Relaxed structures: NbRu2Al

One point defect at a time was put into NbRu2Al: Al vacancy; Ru vacancy. The perfect cell has 32 atoms. Its lattice was held, and the atoms relaxed.

A neutral Al vacancy in NbRu2Al (P4/mmm), 32-atom cell, relaxed in LDA (VASP):
{"group": "I4/mmm", "cell": {"a": 8.66, "c": 12.048}, "sites": [["Al", "2b", 0, 0, 0.5], ["Al", "4c", 0, 0.5, 0], ["Al", "8h", 0.2475, 0.2475, 0], ["Nb", "4d", 0, 0.5, 0.25], ["Nb", "4e", 0, 0, 0.2439], ["Nb", "8f", 0.25, 0.25, 0.25], ["Ru", "16n", 0, 0.2477, 0.3777], ["Ru", "16n", 0, 0.2518, 0.122]]}

A neutral Ru vacancy in NbRu2Al (P4/mmm), 32-atom cell, relaxed in LDA (VASP):
{"group": "I4mm", "cell": {"a": 8.66, "c": 12.048}, "sites": [["Al", "8d", 0, 0.2397, 0.0032], ["Al", "8d", 0, 0.2503, 0.4996], ["Nb", "8d", 0, 0.2459, 0.2483], ["Nb", "8d", 0, 0.2515, 0.7501], ["Ru", "2a", 0, 0, 0.3752], ["Ru", "2a", 0, 0, 0.6204], ["Ru", "2a", 0, 0, 0.8716], ["Ru", "4b", 0, 0.5, 0.121], ["Ru", "4b", 0, 0.5, 0.3767], ["Ru", "8c", 0.249, 0.249, 0.8788], ["Ru", "8c", 0.2498, 0.2498, 0.6238]]}
